Monoclinic TiPtIr2Si4 from first principles

TiPtIr2Si4 was derived from ZrPtNi2Si4 (Pm; itself made from PtSi by substitution) by replacing Zr by Ti, then replacing Ni by Ir.

VASP relaxed the cell in PBEsol, with PBE PAW potentials (Si, Ti_sv, Ir, Pt), a 450 eV cutoff, Gaussian smearing of 0.1 eV.

Computing times, on virtual CPUs of a shared server
Method | k-points | One run
PBEsol (VASP) | 7×11×7 | 3.6 min on 2 CPUs
r2SCAN (VASP) | 7×11×7 | 5.7 min on 8 CPUs
One run is the wall time to compute the 8-atom cell from scratch, at fixed geometry with those k-points, plus any analysis of its bands, orbitals and charges, which differs between methods.

The cell's proportions changed by 23% as it relaxed. The density of states is a broadened average over interpolated bands, and can be 20% or more from the value at the Fermi level itself.

The crystal is monoclinic (Pm). Its primitive cell in POSCAR format:
TiPtIr2Si4
1.0
5.4227 0 -0.0251
0 3.565 0
-0.0149 0 6.112
Si Ir Ti Pt
4 2 1 1
Direct
0.6853 0 0.0693
0.3194 0.5 0.9172
0.1505 0 0.4257
0.8408 0.5 0.5891
0.0093 0 0.8066
0.9993 0.5 0.2097
0.488 0.5 0.3074
0.5074 0 0.675

Property | PBEsol
Formation energy (eV/atom) | −0.688
Volume per atom (Å³) | 14.77
Density of states at E_F (states/eV per atom) | 0.43

It has no band gap in PBEsol, and the states at the Fermi level are mainly Ti d and Ir d. Local-orbital PBE in the program SIESTA has no result, as its relaxation didn't settle in 14 steps. Local-orbital PBE in the program CP2K has no result, as its relaxation didn't settle in 14 steps.